Relaxed structures: Ti2TaBi

The outermost plane of Bi on both faces of a (110) film of Ti2TaBi was replaced by P, As or Sb. The film has 20 atoms in its cell. They relaxed, at the in-plane lattice that an earlier step gave it.

A (110) film of Ti2TaBi, about 12 Å thick, relaxed in PBEsol:
20
Lattice="6.0926 0 0 0 4.9091 0 0 0 22.8153" pbc="T T F"
Bi 3.046 0 6.051
Ti 1.383 2.455 6.624
Ti 4.709 2.455 6.624
Ta 0 0 6.716
Ti 1.467 0 8.916
Ti 4.625 0 8.916
Bi 3.046 2.455 8.943
Ta 0 2.455 9.009
Ta 0 0 11.408
Bi 3.046 0 11.408
Ti 1.448 2.455 11.408
Ti 4.644 2.455 11.408
Ta 0 2.455 13.807
Ti 1.467 0 13.9
Ti 4.625 0 13.9
Bi 3.046 2.455 13.873
Ta 0 0 16.099
Ti 1.383 2.455 16.191
Ti 4.709 2.455 16.191
Bi 3.046 0 16.765

A (110) film of Ti2TaBi, about 12 Å thick, relaxed in r2SCAN:
20
Lattice="6.0926 0 0 0 4.9091 0 0 0 22.8153" pbc="T T F"
Bi 3.046 0 5.942
Ti 1.39 2.455 6.551
Ti 4.703 2.455 6.551
Ta 0 0 6.656
Ti 1.473 0 8.884
Ti 4.62 0 8.884
Bi 3.046 2.455 8.903
Ta 0 2.455 8.97
Ta 0 0 11.408
Bi 3.046 0 11.408
Ti 1.459 2.455 11.408
Ti 4.634 2.455 11.408
Ta 0 2.455 13.846
Ti 1.473 0 13.931
Ti 4.62 0 13.931
Bi 3.046 2.455 13.912
Ta 0 0 16.16
Ti 1.39 2.455 16.265
Ti 4.703 2.455 16.265
Bi 3.046 0 16.873

A (110) film of Ti2TaBi, about 12 Å thick, with P for the outermost Bi, relaxed in PBEsol:
20
Lattice="6.0926 0 0 0 4.9091 0 0 0 23.7132" pbc="T T F"
P 3.046 0 7.069
Ti 1.459 2.455 7.091
Ti 4.633 2.455 7.091
Ta 0 0 7.192
Ti 1.508 0 9.32
Ti 4.585 0 9.32
Bi 3.046 2.455 9.449
Ta 0 2.455 9.45
Ta 0 0 11.857
Bi 3.046 0 11.857
Ti 1.432 2.455 11.857
Ti 4.66 2.455 11.857
Ta 0 2.455 14.263
Bi 3.046 2.455 14.265
Ti 1.508 0 14.393
Ti 4.585 0 14.393
Ta 0 0 16.522
P 3.046 0 16.644
Ti 1.459 2.455 16.623
Ti 4.633 2.455 16.623

A (110) film of Ti2TaBi, about 12 Å thick, with P for the outermost Bi, relaxed in r2SCAN:
20
Lattice="6.0926 0 0 0 4.9091 0 0 0 23.7132" pbc="T T F"
P 3.046 0 6.971
Ti 1.455 2.455 7.021
Ti 4.637 2.455 7.021
Ta 0 0 7.127
Ti 1.514 0 9.287
Ti 4.578 0 9.287
Ta 0 2.455 9.411
Bi 3.046 2.455 9.414
Ta 0 0 11.857
Bi 3.046 0 11.857
Ti 1.443 2.455 11.857
Ti 4.649 2.455 11.857
Ta 0 2.455 14.302
Bi 3.046 2.455 14.3
Ti 1.514 0 14.427
Ti 4.578 0 14.427
Ta 0 0 16.587
P 3.046 0 16.743
Ti 1.455 2.455 16.692
Ti 4.637 2.455 16.692

A (110) film of Ti2TaBi, about 12 Å thick, with As for the outermost Bi, relaxed in PBEsol:
20
Lattice="6.0926 0 0 0 4.9091 0 0 0 23.7132" pbc="T T F"
As 3.046 0 6.916
Ti 1.437 2.455 7.077
Ti 4.656 2.455 7.077
Ta 0 0 7.183
Ti 1.49 0 9.341
Ti 4.602 0 9.341
Ta 0 2.455 9.447
Bi 3.046 2.455 9.43
Ta 0 0 11.857
Bi 3.046 0 11.857
Ti 1.437 2.455 11.857
Ti 4.656 2.455 11.857
Ta 0 2.455 14.266
Bi 3.046 2.455 14.284
Ti 1.49 0 14.372
Ti 4.602 0 14.372
Ta 0 0 16.53
Ti 1.437 2.455 16.636
Ti 4.656 2.455 16.636
As 3.046 0 16.797

A (110) film of Ti2TaBi, about 12 Å thick, with As for the outermost Bi, relaxed in r2SCAN:
20
Lattice="6.0926 0 0 0 4.9091 0 0 0 23.7132" pbc="T T F"
As 3.046 0 6.818
Ti 1.436 2.455 7.005
Ti 4.657 2.455 7.005
Ta 0 0 7.118
Ti 1.497 0 9.308
Ti 4.596 0 9.308
Ta 0 2.455 9.408
Bi 3.046 2.455 9.393
Ta 0 0 11.857
Bi 3.046 0 11.857
Ti 1.447 2.455 11.857
Ti 4.645 2.455 11.857
Ta 0 2.455 14.305
Bi 3.046 2.455 14.321
Ti 1.497 0 14.405
Ti 4.596 0 14.405
Ta 0 0 16.596
Ti 1.436 2.455 16.708
Ti 4.657 2.455 16.708
As 3.046 0 16.895

A (110) film of Ti2TaBi, about 12 Å thick, with Sb for the outermost Bi, relaxed in PBEsol:
20
Lattice="6.0926 0 0 0 4.9091 0 0 0 23.7132" pbc="T T F"
Sb 3.046 0 6.668
Ti 1.405 2.455 7.061
Ti 4.688 2.455 7.061
Ta 0 0 7.159
Ti 1.47 0 9.361
Ti 4.623 0 9.361
Ta 0 2.455 9.45
Bi 3.046 2.455 9.403
Ta 0 0 11.857
Bi 3.046 0 11.857
Ti 1.444 2.455 11.857
Ti 4.649 2.455 11.857
Ta 0 2.455 14.264
Bi 3.046 2.455 14.31
Ti 1.47 0 14.353
Ti 4.623 0 14.353
Ta 0 0 16.554
Ti 1.405 2.455 16.652
Ti 4.688 2.455 16.652
Sb 3.046 0 17.045

A (110) film of Ti2TaBi, about 12 Å thick, with Sb for the outermost Bi, relaxed in r2SCAN:
20
Lattice="6.0926 0 0 0 4.9091 0 0 0 23.7132" pbc="T T F"
Sb 3.046 0 6.566
Ti 1.408 2.455 6.99
Ti 4.685 2.455 6.99
Ta 0 0 7.097
Ti 1.476 0 9.328
Ti 4.617 0 9.328
Ta 0 2.455 9.413
Bi 3.046 2.455 9.366
Ta 0 0 11.857
Bi 3.046 0 11.857
Ti 1.454 2.455 11.857
Ti 4.638 2.455 11.857
Ta 0 2.455 14.301
Bi 3.046 2.455 14.348
Ti 1.476 0 14.385
Ti 4.617 0 14.385
Ta 0 0 16.616
Ti 1.408 2.455 16.723
Ti 4.685 2.455 16.723
Sb 3.046 0 17.147
